Crystal record: YScN2 (P-1)

This crystal was derived from YScN2 (C2/m; itself made from ScN by substitution) by rearranging the Sc and Y atoms into a pattern of space group P-1.

VASP relaxed the cell in PBE, with PBE PAW potentials (N, Sc_sv, Y_sv), a 520 eV cutoff, Gaussian smearing of 0.02 eV. A copy was also relaxed with the machine-learned potential PET-MAD-S 1.6+D3(BJ).

Computing times, on virtual CPUs of a shared server
Method | k-points | One run
PBE (VASP) | 5×4×4 | 3.7 min on 6 CPUs
PET-MAD-S 1.6+D3(BJ) | n/a | under 1 s on 1 CPU
One run is the wall time to compute the 16-atom cell from scratch, at fixed geometry with those k-points, plus any analysis of its bands, orbitals and charges, which differs between methods.

Triclinic, P-1 (No. 2), with a = 5.781 Å, b = 6.678 Å, c = 6.687 Å, α = 60.1°, β = 73.2°, γ = 73.2°
N 2i (0.246, 0.385, 0.367), 2i (0.249, 0.876, 0.363), 2i (0.744, 0.634, 0.121), 2i (0.749, 0.127, 0.113)
Sc 1e (1/2, 1/2, 0), 1d (1/2, 0, 0), 2i (0.009, 0.751, 0.243)
Y 2i (0.001, 0.252, 0.246), 1h (1/2, 1/2, 1/2), 1f (1/2, 0, 1/2)

Y has 6 N at 2.34 to 2.44 Å; Sc has 6 N at 2.26 to 2.45 Å.

Property | Method and value
Band gap (eV) | PBE gives 0.09
Formation energy (eV/atom) | PBE gives −1.763, PET-MAD-S 1.6+D3(BJ) gives −2.123
Volume per atom (Å³) | PBE gives 13.19, PET-MAD-S 1.6+D3(BJ) gives 12.92
Bulk modulus (GPa) | PET-MAD-S 1.6+D3(BJ) gives 164

The PBE gap is so narrow that the bands may be crossed or inverted.

At 0 K, PET-MAD-S 1.6+D3(BJ) finds no imaginary vibration at the zone centre. In PBE another ordering, of space group Cm, lies 8 meV/atom lower.